Ca2Ir2InSn3 (Cm)

The starting structure is a calculated one from the Open Quantum Materials Database.

How was it computed?
Structure relaxed by r2SCAN in our DFT code. Relaxed separately: PBEsol (our DFT code) and the machine-learned potential PET-OMat-S.

Computing times, on virtual CPUs of a shared AMD EPYC server
Method | k-points | One run
r2SCAN (our DFT code) | 9×9×5 | 3.5 min on 1 CPU
r2SCAN (VASP) | 9×9×5 | not given
PBEsol (our DFT code) | 9×9×5 | 2.2 min on 1 CPU
r2SCAN+D3(BJ)-ATM (our DFT code) | 9×9×5 | 2.3 min on 1 CPU
HSE06 (our DFT code) | 9×9×5 | 99 s on 12 CPUs
HSE12s (our DFT code) | 9×9×5 | 2 min on 12 CPUs
PET-OMat-S | n/a | under 1 s on 1 CPU
One run is the wall time to compute the 8-atom cell from scratch, at fixed geometry with those k-points, plus any analysis of its bands, orbitals and charges, which differs between methods.

The density of states is a broadened average over interpolated bands, and can be 20% or more from the value at the Fermi level itself.

Where are the atoms?
The crystal is monoclinic (Cm). Its primitive cell in extended XYZ format, in Å:
8
Lattice="5.3949 -2.1813 0.0039 5.3949 2.1813 0.0039 -0.0477 0 7.572" pbc="T T T"
Ca 10.787 0 0.022
Ca 9.302 0 3.799
In 6.163 0 5.33
Sn 6.226 0 2.281
Sn 3.097 0 1.521
Sn 2.995 0 6.031
Ir 7.782 0 0.039
Ir 1.533 0 3.736

What does the calculation predict?
Formation energy (eV/atom): r2SCAN gives −0.622, PBEsol gives −0.583, PET-OMat-S gives −0.554
Volume per atom (Å³): r2SCAN gives 22.28, PBEsol gives 21.79, PET-OMat-S gives 22.86
Bulk modulus (GPa): PBEsol gives 86, PET-OMat-S gives 72
Density of states at E_F (states/eV per atom): r2SCAN gives 0.37, PBEsol gives 0.40
Shear modulus (GPa): PBEsol gives 42, PET-OMat-S gives 30
Debye temperature from elasticity (K): PBEsol gives 258, PET-OMat-S gives 221
Highest phonon at Γ (cm⁻¹): PBEsol gives 201, PET-OMat-S gives 186

It has no band gap in r2SCAN, and the states at the Fermi level are mainly Sn p and Ir d. It has none in HSE06 or HSE12s either.

What is known of its stability?
At 0 K, PBEsol finds no imaginary vibration at the zone centre.